Tetragonal WAl2Cu from first principles

WAl2Cu was modelled from WPt2Cu (P4/mmm) by replacing Pt by Al.

PBEsol: plane-wave DFT (our DFT code), gave the structure
mBEEF: meta-GGA DFT (VASP), relaxed for itself

Computing times, on virtual CPUs of a shared AMD EPYC server
Method | k-points | One run
PBEsol (our DFT code) | 13×13×5 | 16 s on 1 CPU
r2SCAN (our DFT code) | 13×13×5 | 26 s on 1 CPU
mBEEF (VASP) | 13×13×5 | not given
HSE06 (our DFT code) | 11×11×4 | 42 s on 2 CPUs
One run is the wall time to compute the 4-atom cell from scratch, at fixed geometry with those k-points, plus any analysis of its bands, orbitals and charges, which differs between methods.

A machine-learned potential finds that this structure, once disturbed, distorts and gains at least 20 meV per atom. The plasma energy is the unscreened one, from the bands' slopes on the Fermi surface, which was sampled on a fine grid of its own, and not on the k-mesh. It is not the plasmon's energy, which is shifted by transitions between bands. Among metals that have been measured, Drude fits to optical data mostly come within 10% of such values for simple and noble metals. They are up to about 40% lower for transition metals and their compounds, and lower still for strongly correlated ones. The mean over directions is a root mean square. Spin-orbit coupling can matter with W: in tests on metals with 5d elements, it lowered the plasma energy by 5% typically and 17% at most. The product ρλ of resistivity and mean free path follows from the Fermi surface alone, which was sampled on a fine grid of its own, and not on the k-mesh. It assumes one mean free path λ for all electrons, and gives neither ρ nor λ by itself. The smaller it is, the less resistivity a thin film's or wire's surfaces add. As a guide to real films it is rough: among metals that have been measured, fits to resistivity against thickness match it for some, and are larger for most, at times tenfold. The mean over directions is a harmonic one. Spin-orbit coupling can matter with W: in tests on W and Pt, it raised ρλ by 10 to 25%. mBEEF is a meta-GGA that was fitted to molecules, solids and adsorption together.

data_WAl2Cu
_symmetry_space_group_name_H-M 'P4/mmm'
_symmetry_Int_Tables_number 123
_cell_length_a 2.721
_cell_length_b 2.721
_cell_length_c 7.583
_cell_angle_alpha 90
_cell_angle_beta 90
_cell_angle_gamma 90
loop_
_atom_site_label
_atom_site_fract_x
_atom_site_fract_y
_atom_site_fract_z
Cu1 0 0 0.5
W1 0 0 0
Al1 0.5 0.5 0.2691

At 0 K, PBEsol finds no imaginary vibration at the zone centre.

Property | PBEsol | mBEEF
Formation energy (eV/atom) | −0.024 | −0.070
Volume per atom (Å³) | 14.03 | 13.83
Drude plasma energy (mean over directions), in eV | 6.62 | n/a
Resistivity times mean free path, ρλ (mean over directions), in 10⁻¹⁶ Ω m² | 8.32 | n/a

It has no band gap in PBEsol. It has none in HSE06 either. RPA@r2SCAN in the program VASP has no result, as it didn't converge within the allowed steps. The machine-learned potential SevenNet-l3i5 has no result, as it relaxes the crystal to another structure.